Relaxed structures: LiCo2

In LiCo2, one Co atom in 24 (site 1 of 2) was replaced by Fe or Pd. All runs used one cell of 36 atoms, in which the atoms and the lattice relaxed.

Fe substituting for Co (site 1 of 2) in LiCo2 (P63/mmc), 1 in 24, spin-polarized, relaxed in PBEsol:
{"group": "P-31m", "cell": {"a": 8.092, "c": 7.555}, "sites": [["Co", "1b", 0, 0, 0.5], ["Co", "2c", "1/3", "2/3", 0], ["Co", "2d", "1/3", "2/3", 0.5], ["Co", "6k", 0, 0.171, 0.2516], ["Co", "12l", 0.162, 0.4957, 0.2497], ["Fe", "1a", 0, 0, 0], ["Li", "6k", 0, 0.3339, 0.5652], ["Li", "6k", 0, 0.3343, 0.9345]]}

Pd substituting for Co (site 1 of 2) in LiCo2 (P63/mmc), 1 in 24, spin-polarized, relaxed in PBEsol:
{"group": "P-31m", "cell": {"a": 8.073, "c": 7.684}, "sites": [["Co", "1b", 0, 0, 0.5], ["Co", "2c", "1/3", "2/3", 0], ["Co", "2d", "1/3", "2/3", 0.5], ["Co", "6k", 0, 0.1739, 0.2632], ["Co", "12l", 0.1633, 0.4966, 0.2501], ["Li", "6k", 0, 0.3319, 0.9358], ["Li", "6k", 0, 0.3361, 0.565], ["Pd", "1a", 0, 0, 0]]}
